Crystal record: In3GaAs2SbP (C2)

This crystal was derived from In3AlAs2Sb2 (Pmm2; itself made from InSb by substitution) by replacing Al by Ga, then replacing 50% of the Sb by P in an ordered pattern.

Method
The geometry is from r2SCAN (VASP, 450 eV cutoff) under symmetry constraints. Single-point runs followed with the hybrid HSE06 (VASP).

Computing times, on virtual CPUs of a shared Intel Xeon server
Method | k-points | One run
r2SCAN (VASP) | 4×4×4 | 4.1 min on 8 CPUs
MGGAC (VASP) | 4×4×4 | 16 min on 4 CPUs
CAM-B3LYP (VASP) | 2×2×2 | 12 min on 12 CPUs
HSE06 (VASP) | 2×2×2 | 6 min on 12 CPUs
One run is the wall time to compute the 16-atom cell from scratch, at fixed geometry with those k-points, plus any analysis of its bands, orbitals and charges, which differs between methods.

Spin-orbit coupling is left out of the properties listed below, though the crystal holds Sb. The formation energy's elemental references include orthorhombic P.

Structure
{"space_group": "C2 (No. 5)", "abc_angstrom": [8.562, 24.246, 6.052], "angles": [90, 134.99, 90], "sites": [["Ga", "4c", 0.2596, 0.1231, 0.5313], ["As", "2b", 0, 0.0657, 0.5], ["As", "2b", 0, 0.5707, 0.5], ["As", "2a", 0, 0.444, 0], ["As", "2a", 0, 0.9374, 0], ["In", "4c", 0.282, 0.2457, 0.0316], ["In", "4c", 0.2484, 0.0043, 0.0126], ["In", "4c", 0.2569, 0.3772, 0.4838], ["P", "2b", 0, 0.8115, 0.5], ["Sb", "2b", 0, 0.3112, 0.5], ["P", "2a", 0, 0.6789, 0], ["Sb", "2a", 0, 0.1801, 0]]}

Properties
Band gap (eV): r2SCAN gives 0.28, HSE06 gives 0.62
Formation energy (eV/atom): r2SCAN gives −0.328
Volume per atom (Å³): r2SCAN gives 27.77

The r2SCAN gap is so narrow that the bands may be crossed or inverted. CAM-B3LYP typically makes a semiconductor's gap 2.5 eV too wide. The hybrid CAM-B3LYP in the program VASP disagrees on the band gap, giving 2.79 eV. MGGAC in the program VASP disagrees on the band gap, giving 1.13 eV.

Stability
At 0 K, the machine-learned potential MACE-MPA-0 finds no imaginary vibration in a supercell of 64 atoms. Its r2SCAN energy of mixing from In3GaAs2Sb2 and In3GaAs2P2 in the Pmm2 structure is +8 meV/atom.